Relaxed structures: NiS2

Films of NiS2 with (100) faces were cut to different thicknesses. Each has the bulk's composition, and bare surfaces. The in-plane lattice was held at the bulk's, and all atoms relaxed.

NiS2 (Pnnm), relaxed in r2SCAN+rVV10:
{"group": "Pnnm", "cell": {"a": 4.563, "b": 5.566, "c": 3.486}, "sites": [["Ni", "2a", 0, 0, 0], ["S", "4g", 0.1827, 0.389, 0]]}

The (100) surface of NiS2 (Pnnm), 4.5 Å film, relaxed in r2SCAN:
6
Lattice="5.5799 0 0 0 3.5068 0 0 0 16.9521" pbc="T T F"
S 2.069 0 6.56
Ni 0.132 0 7.616
S 3.379 0 8.11
S 0.589 1.753 8.842
Ni 2.922 1.753 9.336
S 4.859 1.753 10.392

The (100) surface of NiS2 (Pnnm), 4.5 Å film, relaxed in PBEsol:
6
Lattice="5.4964 0 0 0 3.4771 0 0 0 16.9521" pbc="T T F"
S 2.034 0 6.564
Ni 0.114 0 7.613
S 3.348 0 8.12
S 0.6 1.739 8.832
Ni 2.863 1.739 9.339
S 4.782 1.739 10.388

The (100) surface of NiS2 (Pnnm), 4.5 Å film, relaxed in r2SCAN+rVV10:
6
Lattice="5.5649 0 0 0 3.4857 0 0 0 16.9521" pbc="T T F"
S 2.064 0 6.556
Ni 0.126 0 7.611
S 3.375 0 8.105
S 0.592 1.743 8.847
Ni 2.909 1.743 9.341
S 4.846 1.743 10.396

The (100) surface of NiS2 (Pnnm), 9.0 Å film, relaxed in r2SCAN:
12
Lattice="5.5799 0 0 0 3.5068 0 0 0 21.4748" pbc="T T F"
S 2.029 0 6.54
Ni 0.09 0 7.663
S 3.407 0 8.039
S 0.632 1.753 8.781
Ni 2.822 1.753 9.594
S 4.969 1.753 10.47
S 2.179 0 11.005
Ni 0.033 0 11.881
S 3.422 0 12.694
S 0.617 1.753 13.436
Ni 2.88 1.753 13.812
S 4.819 1.753 14.935

The (100) surface of NiS2 (Pnnm), 9.0 Å film, relaxed in PBEsol:
12
Lattice="5.4964 0 0 0 3.4771 0 0 0 21.4748" pbc="T T F"
S 1.979 0 6.565
Ni 0.082 0 7.697
S 3.372 0 8.07
S 0.645 1.739 8.796
Ni 2.779 1.739 9.613
S 4.884 1.739 10.498
S 2.136 0 10.977
Ni 0.031 0 11.862
S 3.393 0 12.678
S 0.623 1.739 13.404
Ni 2.831 1.739 13.777
S 4.727 1.739 14.91

The (100) surface of NiS2 (Pnnm), 9.0 Å film, relaxed in r2SCAN+rVV10:
12
Lattice="5.5649 0 0 0 3.4857 0 0 0 21.4748" pbc="T T F"
S 2.021 0 6.539
Ni 0.086 0 7.664
S 3.401 0 8.04
S 0.635 1.743 8.786
Ni 2.815 1.743 9.595
S 4.954 1.743 10.474
S 2.171 0 11.001
Ni 0.033 0 11.879
S 3.417 0 12.689
S 0.618 1.743 13.435
Ni 2.869 1.743 13.811
S 4.804 1.743 14.935

The (100) surface of NiS2 (Pnnm), 13.6 Å film, relaxed in r2SCAN:
18
Lattice="5.5799 0 0 0 3.5068 0 0 0 25.9975" pbc="T T F"
S 2.05 0 6.526
Ni 0.11 0 7.633
S 3.419 0 8.029
S 0.641 1.753 8.756
Ni 2.844 1.753 9.583
S 4.957 1.753 10.43
S 2.17 0 11
Ni 5.537 0 11.878
S 3.382 0 12.689
S 0.592 1.753 13.308
Ni 2.747 1.753 14.119
S 4.959 1.753 14.997
S 2.167 0 15.568
Ni 0.054 0 16.415
S 3.431 0 17.241
S 0.63 1.753 17.969
Ni 2.9 1.753 18.365
S 4.84 1.753 19.472

The (100) surface of NiS2 (Pnnm), 13.6 Å film, relaxed in PBEsol:
18
Lattice="5.4964 0 0 0 3.4771 0 0 0 25.9975" pbc="T T F"
S 2.003 0 6.581
Ni 0.099 0 7.696
S 3.384 0 8.09
S 0.654 1.739 8.799
Ni 2.796 1.739 9.636
S 4.871 1.739 10.485
S 2.123 0 11.001
Ni 5.46 0 11.895
S 3.345 0 12.712
S 0.596 1.739 13.285
Ni 2.712 1.739 14.102
S 4.871 1.739 14.997
S 2.122 0 15.513
Ni 0.047 0 16.361
S 3.403 0 17.198
S 0.635 1.739 17.907
Ni 2.847 1.739 18.301
S 4.751 1.739 19.417

The (100) surface of NiS2 (Pnnm), 13.6 Å film, relaxed in r2SCAN+rVV10:
18
Lattice="5.5649 0 0 0 3.4857 0 0 0 25.9975" pbc="T T F"
S 2.043 0 6.532
Ni 0.106 0 7.64
S 3.413 0 8.036
S 0.644 1.743 8.768
Ni 2.836 1.743 9.591
S 4.941 1.743 10.439
S 2.161 0 11.003
Ni 5.523 0 11.882
S 3.376 0 12.692
S 0.593 1.743 13.305
Ni 2.74 1.743 14.115
S 4.944 1.743 14.994
S 2.159 0 15.558
Ni 0.053 0 16.406
S 3.427 0 17.229
S 0.631 1.743 17.962
Ni 2.888 1.743 18.357
S 4.825 1.743 19.466

The (100) surface of NiS2 (Pnnm), 18.1 Å film, relaxed in r2SCAN:
24
Lattice="5.5799 0 0 0 3.5068 0 0 0 30.5202" pbc="T T F"
S 2.054 0 6.501
Ni 0.112 0 7.602
S 3.421 0 8.005
S 0.642 1.753 8.728
Ni 2.846 1.753 9.559
S 4.961 1.753 10.398
S 2.171 0 10.981
Ni 5.551 0 11.836
S 3.396 0 12.666
S 0.602 1.753 13.289
Ni 2.774 1.753 14.102
S 4.95 1.753 14.959
S 2.16 0 15.562
Ni 5.564 0 16.418
S 3.392 0 17.231
S 0.606 1.753 17.854
Ni 2.761 1.753 18.685
S 4.961 1.753 19.539
S 2.172 0 20.122
Ni 0.056 0 20.961
S 3.432 0 21.792
S 0.631 1.753 22.515
Ni 2.902 1.753 22.918
S 4.844 1.753 24.019

The (100) surface of NiS2 (Pnnm), 18.1 Å film, relaxed in PBEsol:
24
Lattice="5.4964 0 0 0 3.4771 0 0 0 30.5202" pbc="T T F"
S 2.01 0 6.588
Ni 0.1 0 7.696
S 3.385 0 8.098
S 0.656 1.739 8.802
Ni 2.798 1.739 9.643
S 4.875 1.739 10.481
S 2.125 0 11.011
Ni 5.469 0 11.882
S 3.357 0 12.721
S 0.606 1.739 13.291
Ni 2.735 1.739 14.117
S 4.862 1.739 14.985
S 2.113 0 15.535
Ni 5.483 0 16.404
S 3.354 0 17.229
S 0.609 1.739 17.799
Ni 2.721 1.739 18.638
S 4.873 1.739 19.509
S 2.127 0 20.039
Ni 0.05 0 20.878
S 3.404 0 21.718
S 0.637 1.739 22.422
Ni 2.849 1.739 22.825
S 4.758 1.739 23.932

The (100) surface of NiS2 (Pnnm), 18.1 Å film, relaxed in r2SCAN+rVV10:
24
Lattice="5.5649 0 0 0 3.4857 0 0 0 30.5202" pbc="T T F"
S 2.047 0 6.514
Ni 0.107 0 7.615
S 3.414 0 8.02
S 0.644 1.743 8.747
Ni 2.837 1.743 9.574
S 4.945 1.743 10.414
S 2.162 0 10.991
Ni 5.537 0 11.846
S 3.391 0 12.675
S 0.604 1.743 13.292
Ni 2.768 1.743 14.106
S 4.934 1.743 14.961
S 2.152 0 15.559
Ni 5.55 0 16.415
S 3.387 0 17.228
S 0.608 1.743 17.845
Ni 2.754 1.743 18.674
S 4.944 1.743 19.529
S 2.163 0 20.107
Ni 0.055 0 20.946
S 3.427 0 21.773
S 0.631 1.743 22.501
Ni 2.89 1.743 22.905
S 4.829 1.743 24.006
